TaRh6Au2 (Immm)

This crystal was modelled from TiRh8 (I4/mmm) by replacing 25% of the Rh by Au in an ordered pattern, then replacing Ti by Ta.

We optimised the atoms and lattice with plane-wave r2SCAN in VASP, keeping the symmetry. For comparison we relaxed it with PBEsol (GPAW), the machine-learned potential PET-MAD-S 1.6 and SOGGA (VASP).

Computing times, on virtual CPUs of a shared Intel Xeon server
Method | k-points | One run
r2SCAN (VASP) | 9×9×9 | not given
r2SCAN (GPAW) | 9×9×9 | 26 min on 8 CPUs
PBEsol (GPAW) | 9×9×9 | 4.7 min on 8 CPUs
SOGGA (VASP) | 9×9×9 | not given
PET-MAD-S 1.6 | n/a | under 1 s on 1 CPU
One run is the wall time to compute the 9-atom cell from scratch, at fixed geometry with those k-points, plus any analysis of its bands, orbitals and charges, which differs between methods.

SOGGA is a GGA for solids, which keeps the gradient expansion to second order. The density of states is a broadened average over interpolated bands, and can be 20% or more from the value at the Fermi level itself.

{"space_group": "Immm (No. 71)", "abc_angstrom": [3.864, 8.332, 8.339], "angles": [90, 90, 90], "sites": [["Ta", "2a", 0, 0, 0], ["Rh", "8l", 0, 0.3384, 0.3381], ["Au", "4i", 0, 0, 0.3342], ["Rh", "4g", 0, 0.32, 0]]}

Formation energy (eV/atom): r2SCAN gives −0.181, PBEsol gives −0.157, PET-MAD-S 1.6 gives −0.188, SOGGA gives −0.167
Volume per atom (Å³): r2SCAN gives 14.92, PBEsol gives 14.76, PET-MAD-S 1.6 gives 14.88, SOGGA gives 14.42
Bulk modulus (GPa): PET-MAD-S 1.6 gives 212
Density of states at E_F (states/eV per atom): r2SCAN gives 1.04, PBEsol gives 1.13, SOGGA gives 1.08

It has no band gap in r2SCAN, and the states at the Fermi level are mainly Rh d.

At 0 K, PET-MAD-S 1.6 finds no imaginary vibration in a supercell of 72 atoms.